Relaxed structures: C4H8N2OS

Hydrostatic pressure was applied to C4H8N2OS. The atoms and the lattice relaxed at each pressure.

C4H8N2OS (P21/c), relaxed in r2SCAN+D3(BJ) (our DFT code):
{"group": "P2_1/c", "cell": {"a": 4.771, "b": 14.362, "c": 9.429, "beta": 108.84}, "sites": [["C", "4e", 0.1246, 0.611, 0.902], ["C", "4e", 0.1992, 0.2362, 0.5578], ["C", "4e", 0.4105, 0.1909, 0.1448], ["C", "4e", 0.4647, 0.6303, 0.452], ["H", "4e", 0.1128, 0.621, 0.1125], ["H", "4e", 0.1266, 0.2018, 0.7537], ["H", "4e", 0.2968, 0.1493, 0.2067], ["H", "4e", 0.3031, 0.581, 0.3836], ["H", "4e", 0.3554, 0.6716, 0.5157], ["H", "4e", 0.3588, 0.5359, 0.0844], ["H", "4e", 0.3601, 0.0904, 0.968], ["H", "4e", 0.415, 0.7283, 0.2695], ["N", "4e", 0.0712, 0.1846, 0.643], ["N", "4e", 0.2057, 0.5872, 0.0446], ["O", "4e", 0.1458, 0.223, 0.4228], ["S", "4e", 0.2419, 0.5581, 0.7723]]}

C4H8N2OS (P21/c), relaxed in rVV10 (our DFT code):
{"group": "P2_1/c", "cell": {"a": 4.774, "b": 14.382, "c": 9.451, "beta": 108.94}, "sites": [["C", "4e", 0.1235, 0.6103, 0.9007], ["C", "4e", 0.2007, 0.2366, 0.5579], ["C", "4e", 0.4129, 0.1895, 0.1443], ["C", "4e", 0.4629, 0.6285, 0.4533], ["H", "4e", 0.1144, 0.6204, 0.113], ["H", "4e", 0.1288, 0.2025, 0.7554], ["H", "4e", 0.2989, 0.1475, 0.2065], ["H", "4e", 0.3002, 0.5788, 0.3843], ["H", "4e", 0.3524, 0.6697, 0.5174], ["H", "4e", 0.36, 0.0884, 0.9664], ["H", "4e", 0.3629, 0.5348, 0.085], ["H", "4e", 0.4097, 0.7266, 0.2695], ["N", "4e", 0.0739, 0.1845, 0.6441], ["N", "4e", 0.2065, 0.586, 0.0442], ["O", "4e", 0.1462, 0.2227, 0.4216], ["S", "4e", 0.2398, 0.5571, 0.7693]]}

C4H8N2OS (P21/c), relaxed in HSE06+D3(BJ) (our DFT code):
{"group": "P2_1/c", "cell": {"a": 4.878, "b": 14.291, "c": 9.464, "beta": 108.88}, "sites": [["C", "4e", 0.1333, 0.6112, 0.9046], ["C", "4e", 0.1834, 0.2357, 0.5543], ["C", "4e", 0.3943, 0.1922, 0.1405], ["C", "4e", 0.4916, 0.6295, 0.4562], ["H", "4e", 0.1137, 0.2018, 0.7496], ["H", "4e", 0.1264, 0.6213, 0.1143], ["H", "4e", 0.2902, 0.1518, 0.2069], ["H", "4e", 0.3313, 0.5807, 0.3878], ["H", "4e", 0.334, 0.0885, 0.9678], ["H", "4e", 0.3665, 0.5361, 0.0855], ["H", "4e", 0.3887, 0.6692, 0.5234], ["H", "4e", 0.4314, 0.7312, 0.2786], ["N", "4e", 0.0599, 0.1842, 0.6397], ["N", "4e", 0.2152, 0.5872, 0.0461], ["O", "4e", 0.1277, 0.2228, 0.4201], ["S", "4e", 0.2479, 0.5589, 0.775]]}

C4H8N2OS (P21/c), relaxed in sX-LDA (VASP):
{"group": "P2_1/c", "cell": {"a": 4.715, "b": 14.107, "c": 9.185, "beta": 109.85}, "sites": [["C", "4e", 0.1257, 0.6118, 0.9006], ["C", "4e", 0.1969, 0.2368, 0.5597], ["C", "4e", 0.4131, 0.19, 0.1475], ["C", "4e", 0.4711, 0.6279, 0.4525], ["H", "4e", 0.111, 0.6201, 0.1138], ["H", "4e", 0.122, 0.2056, 0.7588], ["H", "4e", 0.3039, 0.5782, 0.3826], ["H", "4e", 0.3057, 0.1489, 0.2148], ["H", "4e", 0.3471, 0.0871, 0.9673], ["H", "4e", 0.3579, 0.5338, 0.0864], ["H", "4e", 0.3659, 0.6688, 0.5204], ["H", "4e", 0.4053, 0.729, 0.2672], ["N", "4e", 0.069, 0.1862, 0.6461], ["N", "4e", 0.2039, 0.5859, 0.0451], ["O", "4e", 0.1409, 0.2224, 0.4216], ["S", "4e", 0.2459, 0.5598, 0.7693]]}

C4H8N2OS (P21/c), relaxed in LDA (SIESTA):
{"group": "P2_1/c", "cell": {"a": 4.57, "b": 14.075, "c": 9.137, "beta": 109.65}, "sites": [["C", "4e", 0.1253, 0.6076, 0.8944], ["C", "4e", 0.2002, 0.2374, 0.5639], ["C", "4e", 0.4238, 0.1874, 0.1503], ["C", "4e", 0.459, 0.6255, 0.4536], ["H", "4e", 0.1043, 0.6255, 0.1094], ["H", "4e", 0.1328, 0.2061, 0.7722], ["H", "4e", 0.2835, 0.5719, 0.3841], ["H", "4e", 0.3087, 0.1443, 0.2203], ["H", "4e", 0.3435, 0.0851, 0.9611], ["H", "4e", 0.3442, 0.6681, 0.5233], ["H", "4e", 0.3763, 0.5311, 0.0936], ["H", "4e", 0.382, 0.7269, 0.2598], ["N", "4e", 0.0774, 0.1842, 0.6541], ["N", "4e", 0.2063, 0.5841, 0.0436], ["O", "4e", 0.1348, 0.2236, 0.4205], ["S", "4e", 0.2427, 0.5523, 0.7589]]}

C4H8N2OS (P21/c), at 2 GPa, relaxed in r2SCAN+D3(BJ) (our DFT code):
{"group": "P2_1/c", "cell": {"a": 3.891, "b": 15.263, "c": 9.355, "beta": 105.24}, "sites": [["C", "4e", 0.1152, 0.61, 0.8935], ["C", "4e", 0.1948, 0.2465, 0.5717], ["C", "4e", 0.3938, 0.1786, 0.159], ["C", "4e", 0.4835, 0.6119, 0.4363], ["H", "4e", 0.0709, 0.6306, 0.0991], ["H", "4e", 0.121, 0.1985, 0.7652], ["H", "4e", 0.2258, 0.1482, 0.222], ["H", "4e", 0.2891, 0.0793, 0.9896], ["H", "4e", 0.3173, 0.562, 0.3682], ["H", "4e", 0.3235, 0.5374, 0.0789], ["H", "4e", 0.332, 0.6419, 0.506], ["H", "4e", 0.3864, 0.7079, 0.2572], ["N", "4e", 0.0657, 0.1872, 0.654], ["N", "4e", 0.1685, 0.5897, 0.0345], ["O", "4e", 0.1552, 0.2382, 0.4374], ["S", "4e", 0.2494, 0.5492, 0.7693]]}

C4H8N2OS (P21/c), at 2 GPa, relaxed in rVV10 (our DFT code):
{"group": "P2_1/c", "cell": {"a": 3.893, "b": 15.345, "c": 9.402, "beta": 105.08}, "sites": [["C", "4e", 0.114, 0.6096, 0.8932], ["C", "4e", 0.195, 0.2469, 0.5706], ["C", "4e", 0.3936, 0.1775, 0.1568], ["C", "4e", 0.4863, 0.6103, 0.4391], ["H", "4e", 0.0754, 0.6309, 0.1003], ["H", "4e", 0.1242, 0.1987, 0.7655], ["H", "4e", 0.2251, 0.1471, 0.2204], ["H", "4e", 0.2838, 0.078, 0.9872], ["H", "4e", 0.3199, 0.5602, 0.371], ["H", "4e", 0.3296, 0.5373, 0.0799], ["H", "4e", 0.3334, 0.6398, 0.5096], ["H", "4e", 0.3828, 0.7062, 0.2598], ["N", "4e", 0.0686, 0.1871, 0.6538], ["N", "4e", 0.1707, 0.5894, 0.0348], ["O", "4e", 0.1535, 0.2384, 0.4353], ["S", "4e", 0.2458, 0.5483, 0.7678]]}

C4H8N2OS (P21/c), at 2 GPa, relaxed in HSE06+D3(BJ) (our DFT code):
{"group": "P2_1/c", "cell": {"a": 4.0, "b": 15.11, "c": 9.349, "beta": 105.99}, "sites": [["C", "4e", 0.1174, 0.6102, 0.8954], ["C", "4e", 0.1899, 0.2457, 0.5683], ["C", "4e", 0.3914, 0.1793, 0.1551], ["C", "4e", 0.4894, 0.6126, 0.4401], ["H", "4e", 0.0836, 0.6298, 0.1017], ["H", "4e", 0.1211, 0.1992, 0.7629], ["H", "4e", 0.2327, 0.148, 0.2187], ["H", "4e", 0.2891, 0.0793, 0.9853], ["H", "4e", 0.3247, 0.5626, 0.3712], ["H", "4e", 0.3335, 0.537, 0.0803], ["H", "4e", 0.3435, 0.6431, 0.5095], ["H", "4e", 0.393, 0.7097, 0.2615], ["N", "4e", 0.0657, 0.187, 0.6516], ["N", "4e", 0.1781, 0.5893, 0.0363], ["O", "4e", 0.1443, 0.237, 0.434], ["S", "4e", 0.247, 0.5501, 0.77]]}

C4H8N2OS (P21/c), at 4 GPa, relaxed in sX-LDA (VASP):
{"group": "P2_1/c", "cell": {"a": 3.609, "b": 15.075, "c": 9.073, "beta": 104.48}, "sites": [["C", "4e", 0.1091, 0.6093, 0.8892], ["C", "4e", 0.1922, 0.2491, 0.5763], ["C", "4e", 0.3903, 0.1742, 0.1629], ["C", "4e", 0.4867, 0.6073, 0.4366], ["H", "4e", 0.0545, 0.6331, 0.0965], ["H", "4e", 0.121, 0.1993, 0.774], ["H", "4e", 0.2044, 0.1443, 0.2264], ["H", "4e", 0.2669, 0.0755, 0.9889], ["H", "4e", 0.3096, 0.5563, 0.3691], ["H", "4e", 0.3131, 0.5367, 0.0796], ["H", "4e", 0.3262, 0.637, 0.5101], ["H", "4e", 0.3741, 0.7021, 0.2507], ["N", "4e", 0.0668, 0.188, 0.6602], ["N", "4e", 0.1544, 0.5897, 0.0322], ["O", "4e", 0.1529, 0.2412, 0.4391], ["S", "4e", 0.2507, 0.5459, 0.7647]]}

C4H8N2OS (P21/c), at 4 GPa, relaxed in LDA (SIESTA):
{"group": "P2_1/c", "cell": {"a": 3.492, "b": 15.192, "c": 9.045, "beta": 103.78}, "sites": [["C", "4e", 0.11, 0.6059, 0.8863], ["C", "4e", 0.1915, 0.2483, 0.5785], ["C", "4e", 0.3902, 0.1731, 0.1627], ["C", "4e", 0.4857, 0.6076, 0.4418], ["H", "4e", 0.0466, 0.6383, 0.0933], ["H", "4e", 0.1278, 0.1986, 0.7843], ["H", "4e", 0.1883, 0.1416, 0.2276], ["H", "4e", 0.2494, 0.076, 0.9808], ["H", "4e", 0.2948, 0.5542, 0.3761], ["H", "4e", 0.3174, 0.6391, 0.5192], ["H", "4e", 0.3366, 0.5363, 0.0888], ["H", "4e", 0.3601, 0.7002, 0.2461], ["N", "4e", 0.0732, 0.1855, 0.6653], ["N", "4e", 0.1533, 0.5886, 0.0332], ["O", "4e", 0.1476, 0.2405, 0.437], ["S", "4e", 0.2566, 0.5404, 0.7602]]}
